Orthorhombic Cs4N6BrCl from first principles

Cs4N6BrCl was built from Cs2N3Br (P4/mbm) by replacing 50% of the Br by Cl in an ordered pattern.

VASP relaxed the cell in HSE06, with PBE PAW potentials (N, Cl, Br, Cs_sv), a 520 eV cutoff, Gaussian smearing of 0.02 eV, 25% exact exchange screened at 0.2 1/Å, and energies, forces and stresses corrected to twice the k-points along each axis by r2SCAN's change. A copy was also relaxed with r2SCAN (VASP) and the machine-learned potential PET-MAD-S 1.6.

Computing times, on virtual CPUs of a shared AMD EPYC server
Method | k-points | One run
HSE06 (VASP) | 3×3×2 | not given
r2SCAN (VASP) | 4×4×3 | not given
rSCAN (Quantum ESPRESSO) | 4×4×3 | 6.5 min on 6 CPUs
mTASK (VASP) | 4×4×3 | not given
M06-SX (VASP) | 2×2×2 | not given
PET-MAD-S 1.6 | n/a | under 1 s on 1 CPU
One run is the wall time to compute the 12-atom cell from scratch, at fixed geometry with those k-points, plus any analysis of its bands, orbitals and charges, which differs between methods. Semilocal runs correct the energies, forces and stresses of HSE06 (VASP) for a coarse k-mesh, and a single run's time leaves them out.

The formation energy's elemental references include the Br2 molecule. The HSE06 k-mesh is coarse, which can put its gap about 0.05 eV off.

Method | Band gap (eV) | Formation energy (eV/atom) | Volume per atom (Å³) | Bulk modulus (GPa)
HSE06 | 5.23 | −0.731 | 27.94 | n/a
r2SCAN | 4.50 | −0.884 | 27.07 | n/a
PET-MAD-S 1.6 | n/a | −0.897 | 26.97 | 17

In HSE06 the gap is direct; the valence edge is mainly N p.

At 0 K, PET-MAD-S 1.6 finds no imaginary vibration in a supercell of 48 atoms.

data_Cs4N6BrCl
_symmetry_space_group_name_H-M 'Cmmm'
_symmetry_Int_Tables_number 65
_cell_length_a 8.987
_cell_length_b 8.989
_cell_length_c 8.299
_cell_angle_alpha 90
_cell_angle_beta 90
_cell_angle_gamma 90
loop_
_atom_site_label
_atom_site_fract_x
_atom_site_fract_y
_atom_site_fract_z
N1 0 0.5 0.5
N2 0 0 0.5
N3 0 0.3693 0.5
N4 0.1307 0 0.5
Cl1 0 0.5 0
Br1 0 0 0
Cs1 0.25 0.25 0.2449